Crystal record: Fe3Pd7Ga4 (R3)

The starting structure is that of Pd7Zn3Ga4 (R3), with Zn replaced by Fe.

Method
VASP relaxed the atoms and the lattice in PBE, with PBE PAW potentials (Fe_pv, Ga_d, Pd), a 520 eV cutoff, Gaussian smearing of 0.1 eV and 6×6×6 k-points along the computed cell's own vectors. The spins are collinear and spin–orbit coupling is left out, so no moment has an orbital part. An atom's moment is the part within a sphere round it, so the atoms' moments needn't add up to the cell's. In a test, such moments on V to Ni lay typically 0.2 to 0.4 μB from measured ordered moments. In a test, a search of spin orders like the one below ended with antiparallel spins for three in four known antiferromagnets, and with parallel ones for seven in eight ferromagnets.

Computing times, on virtual CPUs of a shared Intel Xeon server
Method | k-points | Work | Runs | Total CPU time
PBE (VASP) | 6×6×6 | 1 cell of 14 atoms, relaxed | 6 | 14 h
A total includes any relaxation, mostly from another method's geometry, and further runs for band edges, spin states, other properties or references, whose cells and meshes can differ.

The PBE formation energy is against the pure elements, each relaxed by the same method, and has no fitted corrections. In a test on known compounds, such values lay typically 0.05 eV per atom from measured enthalpies, and over 0.18 in one case of ten. It doesn't show whether the crystal is stable against other compounds.

Structure
The crystal is trigonal (R3). Its 14-atom cell in extended XYZ format, in Å:
14
Lattice="5.7714 3.3321 1.7902 -5.7714 3.3321 1.7902 0 -6.6643 1.7902" pbc="T T T"
Fe 2.671 0.235 3.523
Fe -1.132 -2.43 3.523
Fe -1.539 2.195 3.523
Ga 0.878 2.311 1.874
Ga 1.562 -1.915 1.874
Ga -2.44 -0.395 1.874
Ga 0 0 5.135
Pd -1.437 -4.871 2.623
Pd 3.283 -3.642 2.701
Pd 1.513 4.665 2.701
Pd -4.796 -1.022 2.701
Pd -3.5 3.679 2.623
Pd 0 0 2.657
Pd 4.936 1.191 2.623

Spin moments in μB, in the same order of atoms:
PBE: 3.04 3.04 3.04 −0.02 −0.02 −0.02 −0.01 0.14 0.09 0.09 0.09 0.14 0.06 0.14

Results
Net spin moment of the 14-atom cell: PBE gives 9.94 μB
Formation energy: PBE gives −0.338 eV/atom
Volume: PBE gives 14.76 Å³ per atom

In PBE the state given has parallel spins, and no gap or one of under 0.1 eV. Its spins started with sizes of 3 μB on Fe. The crystal was first relaxed from a start with parallel spins, and two other patterns of signs were then tried at that geometry. The first state is the one given. The nearest other had antiparallel spins that cancel, and lay 15 meV per atom of Fe above it. An order that wasn't tried may lie lower. The relaxation kept the symmetry of the atoms and their starting spins. Any distortions of under 0.02 Å were then averaged out.